Crystal record: Cu2MnSnSe2S2 (Fmm2)

This crystal was derived from Cu2MnSnS4 (I-42m) by making a 1 + 1 superlattice of S and Se (001) planes.

How was it computed?
We optimised the atoms and lattice with plane-wave PBE in VASP, keeping the symmetry. We then ran rSCAN (VASP) on the result. For comparison we relaxed it with the machine-learned potential PET-OMat-S.

Computing times, on virtual CPUs of a shared server
Method | k-points | One run
PBE (VASP) | 7×7×7 | 1.8 min on 8 CPUs
rSCAN (VASP) | 7×7×7 | 8.3 min on 12 CPUs
PET-OMat-S | n/a | under 1 s on 1 CPU
One run is the wall time to compute the 8-atom cell from scratch, at fixed geometry with those k-points, plus any analysis of its bands, orbitals and charges, which differs between methods.

The density of states is a broadened average over interpolated bands, and can be 20% or more from the value at the Fermi level itself. The formation energy's elemental references include antiferromagnetic fcc Mn and the S8 molecule. The spins were started parallel, and another order may lie lower.

Where are the atoms?
The crystal is orthorhombic (Fmm2). Its primitive cell in POSCAR format:
Cu2MnSnSe2S2
1.0
5.6496 -0.0051 0
-0.0051 5.6496 0
-2.8274 2.8274 5.6066
Se S Mn Cu Sn
2 2 1 2 1
Direct
0.8972 0.1028 0.2679
0.3707 0.6293 0.2679
0.6159 0.8881 0.7279
0.1119 0.3841 0.7279
0.9841 0.0159 0.9682
0.2612 0.2388 0.5223
0.7612 0.7388 0.5223
0.4978 0.5022 0.9956

What does the calculation predict?
Property | PBE | PET-OMat-S | rSCAN
Formation energy (eV/atom) | −0.367 | −0.375 | n/a
Spin moment per atom (μB) | 0.61 | n/a | 0.62
Volume per atom (Å³) | 22.37 | 22.28 | n/a
Bulk modulus (GPa) | n/a | 60 | n/a
Density of states within 0.4 eV of E_F (states/eV per atom) | 0.20 | n/a | 0.11

It has no band gap in PBE.

What is known of its stability?
At 0 K, PET-OMat-S finds no imaginary vibration in a supercell of 64 atoms.